Computed properties of BaMgIrO4 (I4mm)

This crystal was derived from BaSrIrO4 (I4mm; itself made from Sr2IrO4 by substitution) by replacing Sr by Mg.

PBEsol: plane-wave DFT (VASP), gave the structure
MACE-MPA-0: machine-learned potential, relaxed for itself

Computing times, on virtual CPUs of a shared server
Method | k-points | One run
PBEsol (VASP) | 10×10×10 | 4.1 min on 2 CPUs
MACE-MPA-0 | n/a | under 1 s on 1 CPU
One run is the wall time to compute the 7-atom cell from scratch, at fixed geometry with those k-points, plus any analysis of its bands, orbitals and charges, which differs between methods.

A machine-learned potential finds that this structure, once disturbed, distorts and gains at least 153 meV per atom. The density of states is a broadened average over interpolated bands, and can be 20% or more from the value at the Fermi level itself. PBEsol often misses the gap of magnetic compounds like this one. The spins were started parallel, and another order may lie lower.

Tetragonal, I4mm (No. 107), with a = 3.893 Å, c = 12.129 Å
O 4b (0, 1/2, 0.4796), 2a (0, 0, 0.1844), 2a (0, 0, 0.8441)
Mg 2a (0, 0, 0.3546)
Ba 2a (0, 0, 0.6525)
Ir 2a (0, 0, 0.0052)

At 0 K, MACE-MPA-0 finds it unstable, with imaginary vibration at the zone centre (down to 176i cm⁻¹).

Property | PBEsol | MACE-MPA-0
Formation energy (eV/atom) | −1.667 | −1.664
Spin moment per atom (μB) | 0.12 | n/a
Volume per atom (Å³) | 13.13 | 13.86
Density of states at E_F (states/eV per atom) | 0.52 | n/a

It has no band gap in PBEsol, and the states at the Fermi level are mainly Ir d and O p.